Relaxed structures: Ru5Rh

One point defect at a time was put into Ru5Rh: Ru vacancy (next to 2 Rh and 10 Ru); Rh vacancy; C interstitial. The perfect cell has 24 atoms. Its lattice was held, and the atoms relaxed.

Ru5Rh (R32), relaxed in r2SCAN:
{"group": "R32", "cell": {"a": 4.683, "c": 12.81}, "sites": [["Rh", "3a", 0, 0, 0], ["Ru", "6c", 0, 0, 0.3334], ["Ru", "9e", 0, 0.6673, 0.5]]}

A neutral Ru vacancy (next to 2 Rh and 10 Ru) in Ru5Rh (R32), 24-atom cell, relaxed in r2SCAN:
23
Lattice="0 -5.4075 -4.27 -4.6831 2.7038 -4.27 4.6831 2.7038 -4.27" pbc="T T T"
Ru 0.781 1.357 -10.66
Ru -2.337 -1.352 -8.539
Ru 2.335 -1.35 -8.543
Ru 0.008 0.033 -8.52
Rh 2.308 1.346 -8.511
Ru 0.028 2.676 -8.52
Ru -1.561 -2.704 -6.405
Ru 3.119 -2.713 -6.408
Ru 0.785 -1.341 -6.411
Ru -1.553 0.009 -6.399
Ru 3.125 -0.007 -6.396
Ru -1.568 2.703 -6.414
Ru 3.115 2.706 -6.406
Ru 0.786 4.051 -6.404
Rh 0.001 -5.405 -4.27
Ru -0.002 -2.7 -4.271
Rh 2.339 -1.357 -4.27
Ru 0.025 0.024 -4.29
Ru -2.337 1.347 -4.267
Ru 2.303 1.362 -4.29
Rh 0.012 2.672 -4.299
Ru 0.774 -1.359 -2.132
Ru 0.785 1.355 -2.15

A neutral Ru vacancy (next to 2 Rh and 10 Ru) in Ru5Rh (R32), 24-atom cell, relaxed in PBEsol:
23
Lattice="0 -5.3819 -4.2547 -4.6608 2.6909 -4.2547 4.6608 2.6909 -4.2547" pbc="T T T"
Ru -1.555 -0.008 -10.639
Ru 0.777 1.35 -10.623
Ru -2.327 -1.346 -8.508
Ru 2.325 -1.344 -8.513
Ru 0.009 0.031 -8.49
Rh 2.299 1.341 -8.484
Ru 0.025 2.665 -8.492
Ru -1.554 -2.691 -6.382
Ru 0.781 -1.334 -6.387
Ru -1.546 0.01 -6.377
Ru 3.108 -0.006 -6.374
Ru -1.559 2.689 -6.39
Ru 3.1 2.693 -6.383
Ru 0.782 4.031 -6.381
Rh 0.001 -5.38 -4.255
Ru -0.002 -2.688 -4.256
Rh 2.328 -1.349 -4.255
Ru 0.022 0.023 -4.274
Ru -2.326 1.341 -4.251
Ru 2.295 1.354 -4.272
Rh 0.011 2.661 -4.28
Ru 0.771 -1.351 -2.125
Ru 0.781 1.348 -2.141

A neutral Rh vacancy in Ru5Rh (R32), 24-atom cell, relaxed in r2SCAN:
{"group": "R32", "cell": {"a": 9.366, "c": 12.81}, "sites": [["Rh", "9d", 0, 0.4996, 0], ["Ru", "6c", 0, 0, 0.3327], ["Ru", "9e", 0, 0.1658, 0.5], ["Ru", "9e", 0, 0.6653, 0.5], ["Ru", "18f", 0.0001, 0.1622, 0.8349], ["Ru", "18f", 0.0029, 0.5018, 0.6663]]}

A neutral Rh vacancy in Ru5Rh (R32), 24-atom cell, relaxed in PBEsol:
{"group": "R32", "cell": {"a": 9.322, "c": 12.764}, "sites": [["Rh", "9d", 0, 0.4996, 0], ["Ru", "6c", 0, 0, 0.3327], ["Ru", "9e", 0, 0.166, 0.5], ["Ru", "9e", 0, 0.6654, 0.5], ["Ru", "18f", 0.0002, 0.1626, 0.8348], ["Ru", "18f", 0.0028, 0.5017, 0.6663]]}

A neutral C interstitial in Ru5Rh (R32), 24-atom cell, relaxed in r2SCAN:
25
Lattice="0 -5.4075 -4.27 -4.6831 2.7038 -4.27 4.6831 2.7038 -4.27" pbc="T T T"
Ru -1.615 -0.096 -10.647
Ru 2.247 -1.352 -8.569
Ru -2.312 -1.364 -8.53
Ru 0.002 -0.006 -8.534
Rh -2.34 1.352 -8.536
Ru 0.001 2.705 -8.532
C 3.898 -1.347 -7.45
Ru -1.568 -2.697 -6.412
Ru -3.809 -1.345 -6.374
Ru 0.751 -1.335 -6.415
Ru -1.559 -0.006 -6.412
Ru 3.069 0.097 -6.364
Ru -3.878 1.368 -6.414
Ru 0.78 1.353 -6.41
Ru -1.568 2.707 -6.412
Ru 3.115 2.701 -6.413
Ru 0.792 4.022 -6.418
Ru 0.05 -2.623 -4.307
Rh -2.34 -1.328 -4.262
Ru -0.001 0.004 -4.267
Ru 2.313 1.336 -4.26
Ru -2.331 1.352 -4.264
Rh -4.631 2.622 -4.305
Rh -0.003 2.699 -4.269
Ru 0.79 1.345 -2.146

A neutral C interstitial in Ru5Rh (R32), 24-atom cell, relaxed in PBEsol:
25
Lattice="0 -5.3819 -4.2547 -4.6608 2.6909 -4.2547 4.6608 2.6909 -4.2547" pbc="T T T"
Ru -1.606 -0.091 -10.606
Ru -2.304 -1.357 -8.499
Ru 2.238 -1.345 -8.541
Ru 0.001 -0.005 -8.503
Rh -2.329 1.346 -8.504
Ru 0.001 2.692 -8.501
C 3.88 -1.343 -7.431
Ru -1.559 -2.685 -6.389
Ru 0.75 -1.329 -6.392
Ru -1.551 -0.005 -6.387
Ru 0.776 1.346 -6.386
Ru -3.861 1.36 -6.391
Ru -1.56 2.693 -6.388
Ru 3.101 2.689 -6.39
Ru 0.786 4.006 -6.395
Ru -3.795 -1.339 -6.349
Ru 3.058 0.091 -6.34
Ru 0.049 -2.612 -4.293
Ru -0.001 0.004 -4.253
Rh -4.61 2.611 -4.291
Rh -0.003 2.687 -4.254
Rh -2.329 -1.323 -4.245
Ru -2.321 1.345 -4.249
Ru 2.304 1.332 -4.244
Ru 0.785 1.34 -2.139
